Relaxed structures: In4P2AsSb

In In4P2AsSb, one As atom in 4 was replaced by Si or S. All runs used one cell of 32 atoms, in which the atoms and the lattice relaxed.

In4P2AsSb (I-42m), relaxed in mBEEF (VASP):
{"group": "I-42m", "cell": {"a": 6.123, "c": 12.22}, "sites": [["As", "2b", 0, 0, 0.5], ["In", "8i", 0.2399, 0.2399, 0.3667], ["P", "4d", 0, 0.5, 0.25], ["Sb", "2a", 0, 0, 0]]}

Si substituting for As in In4P2AsSb (I-42m), 1 in 4, relaxed in r2SCAN (VASP):
{"group": "I-4m2", "cell": {"a": 8.603, "c": 24.671}, "sites": [["As", "2a", 0, 0, 0], ["As", "2c", 0, 0.5, 0.25], ["As", "2d", 0, 0.5, 0.75], ["In", "8i", 0, 0.2318, 0.4332], ["In", "8i", 0, 0.2401, 0.9338], ["In", "8i", 0, 0.2597, 0.1838], ["In", "8i", 0, 0.2618, 0.683], ["P", "16j", 0.2489, 0.2496, 0.1251], ["Sb", "4e", 0, 0, 0.2509], ["Sb", "4f", 0, 0.5, 0.0011], ["Si", "2b", 0, 0, 0.5]]}

Si substituting for As in In4P2AsSb (I-42m), 1 in 4, relaxed in PBEsol (VASP):
{"group": "I-4m2", "cell": {"a": 8.564, "c": 24.562}, "sites": [["As", "2a", 0, 0, 0], ["As", "2c", 0, 0.5, 0.25], ["As", "2d", 0, 0.5, 0.75], ["In", "8i", 0, 0.2316, 0.433], ["In", "8i", 0, 0.2404, 0.9338], ["In", "8i", 0, 0.2596, 0.1837], ["In", "8i", 0, 0.2618, 0.6828], ["P", "16j", 0.2489, 0.2496, 0.125], ["Sb", "4e", 0, 0, 0.251], ["Sb", "4f", 0, 0.5, 0.0013], ["Si", "2b", 0, 0, 0.5]]}

Si substituting for As in In4P2AsSb (I-42m), 1 in 4, relaxed in mBEEF (VASP):
{"group": "I-4m2", "cell": {"a": 8.606, "c": 24.684}, "sites": [["As", "2a", 0, 0, 0], ["As", "2c", 0, 0.5, 0.25], ["As", "2d", 0, 0.5, 0.75], ["In", "8i", 0, 0.2321, 0.4329], ["In", "8i", 0, 0.2406, 0.9338], ["In", "8i", 0, 0.2597, 0.1838], ["In", "8i", 0, 0.2607, 0.6832], ["P", "16j", 0.2491, 0.2496, 0.1252], ["Sb", "4e", 0, 0, 0.2506], ["Sb", "4f", 0, 0.5, 0.0012], ["Si", "2b", 0, 0, 0.5]]}

S substituting for As in In4P2AsSb (I-42m), 1 in 4, relaxed in r2SCAN (VASP):
{"group": "I-4m2", "cell": {"a": 8.666, "c": 24.486}, "sites": [["As", "2a", 0, 0, 0], ["As", "2c", 0, 0.5, 0.25], ["As", "2d", 0, 0.5, 0.75], ["In", "8i", 0, 0.2381, 0.9333], ["In", "8i", 0, 0.2407, 0.4323], ["In", "8i", 0, 0.2602, 0.684], ["In", "8i", 0, 0.2619, 0.1829], ["P", "16j", 0.2482, 0.2504, 0.6248], ["S", "2b", 0, 0, 0.5], ["Sb", "4e", 0, 0, 0.2491], ["Sb", "4f", 0, 0.5, 0.5007]]}

S substituting for As in In4P2AsSb (I-42m), 1 in 4, relaxed in PBEsol (VASP):
{"group": "I-4m2", "cell": {"a": 8.629, "c": 24.343}, "sites": [["As", "2a", 0, 0, 0], ["As", "2c", 0, 0.5, 0.25], ["As", "2d", 0, 0.5, 0.75], ["In", "8i", 0, 0.2381, 0.9331], ["In", "8i", 0, 0.2406, 0.4326], ["In", "8i", 0, 0.2595, 0.6842], ["In", "8i", 0, 0.2626, 0.1825], ["P", "16j", 0.2479, 0.25, 0.6248], ["S", "2b", 0, 0, 0.5], ["Sb", "4e", 0, 0, 0.2485], ["Sb", "4f", 0, 0.5, 0.501]]}

S substituting for As in In4P2AsSb (I-42m), 1 in 4, relaxed in mBEEF (VASP):
{"group": "I-4m2", "cell": {"a": 8.67, "c": 24.519}, "sites": [["As", "2a", 0, 0, 0], ["As", "2c", 0, 0.5, 0.25], ["As", "2d", 0, 0.5, 0.75], ["In", "8i", 0, 0.2395, 0.9332], ["In", "8i", 0, 0.2411, 0.4323], ["In", "8i", 0, 0.2597, 0.6842], ["In", "8i", 0, 0.2607, 0.1829], ["P", "16j", 0.2481, 0.2503, 0.6249], ["S", "2b", 0, 0, 0.5], ["Sb", "4e", 0, 0, 0.2492], ["Sb", "4f", 0, 0.5, 0.5007]]}
